Relaxed structures: Pb3SSe2

The S and Se atoms of Pb3SSe2 were arranged in different patterns on the sites that they share. All patterns used one cell of 12 atoms with 6 of these sites, and the atoms and the lattice relaxed.

Pb3SSe2 (C2/c), relaxed in HSE06 (VASP):
{"group": "C2/c", "cell": {"a": 7.47, "b": 12.959, "c": 7.474, "beta": 109.49}, "sites": [["Pb", "4d", 0.25, 0.25, 0.5], ["Pb", "8f", 0.2411, 0.0805, 0.0022], ["S", "4e", 0, 0.0855, 0.25], ["Se", "4e", 0, 0.2532, 0.75], ["Se", "4e", 0, 0.4174, 0.25]]}

Pb3SSe2 (C2/m), Immm order, relaxed in HSE06 (VASP):
{"group": "C2/m", "cell": {"a": 7.476, "b": 12.951, "c": 4.311, "beta": 125.2}, "sites": [["Pb", "2a", 0, 0, 0], ["Pb", "4g", 0, 0.3395, 0], ["S", "2d", 0, 0.5, 0.5], ["Se", "4h", 0, 0.1683, 0.5]]}

Pb3SSe2 (C2/m), C2/m order, relaxed in HSE06 (VASP):
{"group": "C2/m", "cell": {"a": 7.471, "b": 12.951, "c": 7.476, "beta": 109.5}, "sites": [["Pb", "4i", 0.2421, 0.5, 0.7446], ["Pb", "8j", 0.249, 0.3302, 0.2566], ["S", "4h", 0, 0.3322, 0.5], ["Se", "2b", 0, 0.5, 0], ["Se", "2c", 0, 0, 0.5], ["Se", "4g", 0, 0.1643, 0]]}

Pb3SSe2 (C2/m), C2/m order, relaxed in PBEsol (Quantum ESPRESSO):
{"group": "C2/m", "cell": {"a": 7.387, "b": 12.799, "c": 7.389, "beta": 109.5}, "sites": [["Pb", "4i", 0.2411, 0.5, 0.743], ["Pb", "8j", 0.2488, 0.3301, 0.2565], ["S", "4h", 0, 0.3323, 0.5], ["Se", "2b", 0, 0.5, 0], ["Se", "2c", 0, 0, 0.5], ["Se", "4g", 0, 0.1638, 0]]}

Pb3SSe2 (C2/m), C2/m order, relaxed in r2SCAN (VASP):
{"group": "C2/m", "cell": {"a": 7.485, "b": 12.967, "c": 7.485, "beta": 109.49}, "sites": [["Pb", "4i", 0.2419, 0.5, 0.2442], ["Pb", "8j", 0.2489, 0.3302, 0.7566], ["S", "4g", 0, 0.3323, 0], ["Se", "2a", 0, 0, 0], ["Se", "2d", 0, 0.5, 0.5], ["Se", "4h", 0, 0.1642, 0.5]]}
